Computed properties of ScNbSi2 (Pmn21)

The starting structure is that of HfSi (Pnma), with Hf replaced by equal parts of Sc and Nb in one ordered arrangement.

The geometry is from PBE (VASP, 450 eV cutoff) under symmetry constraints. Values from the machine-learned potential PET-OMAD-S+D3(BJ) follow a separate relaxation.

Computing times, on virtual CPUs of a shared server
Method | k-points | One run
PBE (VASP) | 7×4×5 | not given
r2SCAN (GPAW) | 7×4×5 | 32 min on 2 CPUs
PET-OMAD-S+D3(BJ) | n/a | under 1 s on 1 CPU
One run is the wall time to compute the 8-atom cell from scratch, at fixed geometry with those k-points, plus any analysis of its bands, orbitals and charges, which differs between methods.

Property | PBE | PET-OMAD-S+D3(BJ)
Formation energy (eV/atom) | −0.739 | −0.885
Volume per atom (Å³) | 16.57 | 15.52
Bulk modulus (GPa) | 138 | 145
Highest TO phonon at Γ (cm⁻¹) | 415 | 440

It has no band gap in PBE.

At 0 K, PBE finds no imaginary vibration at the zone centre.

data_ScNbSi2
_symmetry_space_group_name_H-M 'Pmn21'
_symmetry_Int_Tables_number 31
_cell_length_a 3.686
_cell_length_b 6.951
_cell_length_c 5.172
_cell_angle_alpha 90
_cell_angle_beta 90
_cell_angle_gamma 90
loop_
_atom_site_label
_atom_site_fract_x
_atom_site_fract_y
_atom_site_fract_z
Si1 0 0.1997 0.8568
Si2 0 0.7177 0.6402
Sc1 0 0.5762 0.1259
Nb1 0 0.0677 0.3771

Sc has 7 Si at 2.69 to 2.96 Å; Nb has 7 Si at 2.62 to 2.84 Å.